Relaxed structures: TiVO4

In TiVO4, every V atom was replaced by Si, Ge, Zr or Sn. Each began in the structure of TiVO4, and the atoms and the lattice relaxed within its symmetry.

TiVO4 (I-4m2), spin-polarized, relaxed in AM05 (VASP):
{"group": "I-4m2", "cell": {"a": 3.745, "c": 9.452}, "sites": [["O", "4e", 0, 0, 0.2955], ["O", "4f", 0, 0.5, 0.5374], ["Ti", "2d", 0, 0.5, 0.75], ["V", "2b", 0, 0, 0.5]]}

TiVO4 (I-4m2), spin-polarized, relaxed in MS0 (VASP):
{"group": "I-4m2", "cell": {"a": 3.765, "c": 9.455}, "sites": [["O", "4e", 0, 0, 0.2942], ["O", "4f", 0, 0.5, 0.5372], ["Ti", "2d", 0, 0.5, 0.75], ["V", "2b", 0, 0, 0.5]]}

TiSiO4 (I-4m2), relaxed in r2SCAN (VASP):
{"group": "I-4m2", "cell": {"a": 3.602, "c": 9.296}, "sites": [["O", "4e", 0, 0, 0.3125], ["O", "4f", 0, 0.5, 0.532], ["Si", "2b", 0, 0, 0.5], ["Ti", "2d", 0, 0.5, 0.75]]}

TiSiO4 (I-4m2), relaxed in PBEsol (GPAW):
{"group": "I-4m2", "cell": {"a": 3.607, "c": 9.343}, "sites": [["O", "4e", 0, 0, 0.3118], ["O", "4f", 0, 0.5, 0.5334], ["Si", "2b", 0, 0, 0.5], ["Ti", "2d", 0, 0.5, 0.75]]}

TiSiO4 (I-4m2), relaxed in AM05 (VASP):
{"group": "I-4m2", "cell": {"a": 3.599, "c": 9.351}, "sites": [["O", "4e", 0, 0, 0.3129], ["O", "4f", 0, 0.5, 0.5332], ["Si", "2b", 0, 0, 0.5], ["Ti", "2d", 0, 0.5, 0.75]]}

TiSiO4 (I-4m2), relaxed in MS0 (VASP):
{"group": "I-4m2", "cell": {"a": 3.612, "c": 9.305}, "sites": [["O", "4e", 0, 0, 0.3128], ["O", "4f", 0, 0.5, 0.5328], ["Si", "2b", 0, 0, 0.5], ["Ti", "2d", 0, 0.5, 0.75]]}

TiGeO4 (I-4m2), relaxed in r2SCAN (VASP):
{"group": "I-4m2", "cell": {"a": 3.709, "c": 9.627}, "sites": [["Ge", "2b", 0, 0, 0.5], ["O", "4e", 0, 0, 0.3038], ["O", "4f", 0, 0.5, 0.5412], ["Ti", "2d", 0, 0.5, 0.75]]}

TiGeO4 (I-4m2), relaxed in PBEsol (GPAW):
{"group": "I-4m2", "cell": {"a": 3.711, "c": 9.686}, "sites": [["Ge", "2b", 0, 0, 0.5], ["O", "4e", 0, 0, 0.3037], ["O", "4f", 0, 0.5, 0.5431], ["Ti", "2d", 0, 0.5, 0.75]]}

TiGeO4 (I-4m2), relaxed in AM05 (VASP):
{"group": "I-4m2", "cell": {"a": 3.717, "c": 9.737}, "sites": [["Ge", "2b", 0, 0, 0.5], ["O", "4e", 0, 0, 0.3035], ["O", "4f", 0, 0.5, 0.5441], ["Ti", "2d", 0, 0.5, 0.75]]}

TiGeO4 (I-4m2), relaxed in MS0 (VASP):
{"group": "I-4m2", "cell": {"a": 3.72, "c": 9.59}, "sites": [["Ge", "2b", 0, 0, 0.5], ["O", "4e", 0, 0, 0.3041], ["O", "4f", 0, 0.5, 0.5412], ["Ti", "2d", 0, 0.5, 0.75]]}

ZrTiO4 (I-4m2), relaxed in r2SCAN (VASP):
{"group": "I-4m2", "cell": {"a": 3.9, "c": 10.184}, "sites": [["O", "4e", 0, 0, 0.2861], ["O", "4f", 0, 0.5, 0.5564], ["Ti", "2d", 0, 0.5, 0.75], ["Zr", "2b", 0, 0, 0.5]]}

ZrTiO4 (I-4m2), relaxed in AM05 (VASP):
{"group": "I-4m2", "cell": {"a": 3.889, "c": 10.168}, "sites": [["O", "4e", 0, 0, 0.2866], ["O", "4f", 0, 0.5, 0.5563], ["Ti", "2d", 0, 0.5, 0.75], ["Zr", "2b", 0, 0, 0.5]]}

ZrTiO4 (I-4m2), relaxed in MS0 (VASP):
{"group": "I-4m2", "cell": {"a": 3.897, "c": 10.234}, "sites": [["O", "4e", 0, 0, 0.2868], ["O", "4f", 0, 0.5, 0.5568], ["Ti", "2d", 0, 0.5, 0.75], ["Zr", "2b", 0, 0, 0.5]]}

TiSnO4 (I-4m2), relaxed in r2SCAN (VASP):
{"group": "I-4m2", "cell": {"a": 3.861, "c": 10.209}, "sites": [["O", "4e", 0, 0, 0.2923], ["O", "4f", 0, 0.5, 0.5546], ["Sn", "2b", 0, 0, 0.5], ["Ti", "2d", 0, 0.5, 0.75]]}

TiSnO4 (I-4m2), relaxed in AM05 (VASP):
{"group": "I-4m2", "cell": {"a": 3.854, "c": 10.296}, "sites": [["O", "4e", 0, 0, 0.2934], ["O", "4f", 0, 0.5, 0.5567], ["Sn", "2b", 0, 0, 0.5], ["Ti", "2d", 0, 0.5, 0.75]]}

TiSnO4 (I-4m2), relaxed in MS0 (VASP):
{"group": "I-4m2", "cell": {"a": 3.876, "c": 10.181}, "sites": [["O", "4e", 0, 0, 0.2924], ["O", "4f", 0, 0.5, 0.5544], ["Sn", "2b", 0, 0, 0.5], ["Ti", "2d", 0, 0.5, 0.75]]}

TiGeO4 (I-4m2), held on the lattice of TiVO4, relaxed in r2SCAN (VASP):
{"group": "I-4m2", "cell": {"a": 3.753, "c": 9.447}, "sites": [["Ge", "2b", 0, 0, 0.5], ["O", "4e", 0, 0, 0.3018], ["O", "4f", 0, 0.5, 0.5393], ["Ti", "2d", 0, 0.5, 0.75]]}

TiGeO4 (I-4m2), held on the lattice of TiVO4, relaxed in PBEsol (GPAW):
{"group": "I-4m2", "cell": {"a": 3.754, "c": 9.388}, "sites": [["Ge", "2b", 0, 0, 0.5], ["O", "4e", 0, 0, 0.3002], ["O", "4f", 0, 0.5, 0.5395], ["Ti", "2d", 0, 0.5, 0.75]]}

TiGeO4 (I-4m2), held on the lattice of TiVO4, relaxed in AM05 (VASP):
{"group": "I-4m2", "cell": {"a": 3.745, "c": 9.451}, "sites": [["Ge", "2b", 0, 0, 0.5], ["O", "4e", 0, 0, 0.3003], ["O", "4f", 0, 0.5, 0.5407], ["Ti", "2d", 0, 0.5, 0.75]]}

TiGeO4 (I-4m2), held on the lattice of TiVO4, relaxed in MS0 (VASP):
{"group": "I-4m2", "cell": {"a": 3.765, "c": 9.455}, "sites": [["Ge", "2b", 0, 0, 0.5], ["O", "4e", 0, 0, 0.3029], ["O", "4f", 0, 0.5, 0.5399], ["Ti", "2d", 0, 0.5, 0.75]]}
